Computed properties of GaAl6NAs6 (Cm)

GaAl6NAs6 was built from GaAl6PAs6 (Cm; itself made from AlAs by substitution) by replacing P by N.

Method
Structure relaxed by r2SCAN in the program VASP. Also run on that structure: the hybrid HSE06@PBE (GPAW). Relaxed separately: PBEsol (VASP) and the machine-learned potential PET-MAD-S 1.6.

Computing times, on virtual CPUs of a shared Intel Xeon server
Method | k-points | One run
r2SCAN (VASP) | 7×7×2 | not given
PBEsol (VASP) | 7×7×2 | not given
rSCAN (GPAW) | 7×7×2 | 10 min on 8 CPUs
HSE06@PBE (GPAW) | 4×4×1 | 2.7 min on 4 CPUs
PET-MAD-S 1.6 | n/a | under 1 s on 1 CPU
One run is the wall time to compute the 14-atom cell from scratch, at fixed geometry with those k-points, plus any analysis of its bands, orbitals and charges, which differs between methods.

Properties
Property | r2SCAN | HSE06@PBE | PBEsol | PET-MAD-S 1.6
Band gap (eV) | 1.06 | 1.38 | 0.61 | n/a
Formation energy (eV/atom) | −0.618 | n/a | −0.451 | −0.593
Volume per atom (Å³) | 20.54 | n/a | 20.52 | 20.60
Bulk modulus (GPa) | n/a | n/a | n/a | 76
Harmonic-mean hole mass (m_e) | 0.35 | n/a | 0.21 | n/a

In r2SCAN the gap is nearly direct; the valence edge is mainly As p.

Stability
At 0 K, PET-MAD-S 1.6 finds no imaginary vibration in a supercell of 56 atoms.

Structure
The crystal is monoclinic (Cm). Its primitive cell in extended XYZ format, in Å:
14
Lattice="-6.4268 -1.9485 -0.0554 -6.4268 1.9485 -0.0554 1.0688 0 -11.4701" pbc="T T T"
Al 0.907 0 -11.407
Al -4.29 0 -8.31
Al -10.535 0 -5.064
Al -3.586 0 -1.499
Al -8.411 0 -9.485
Al -1.301 0 -7.024
N -2.389 0 -8.604
Ga -7.069 0 -3.484
As -6.024 0 -10.117
As -11.633 0 -7.222
As -4.667 0 -3.681
As -10.585 0 -0.213
As -8.181 0 -5.68
As -1.249 0 -2.116

Ga has 4 As at 2.41 to 2.46 Å.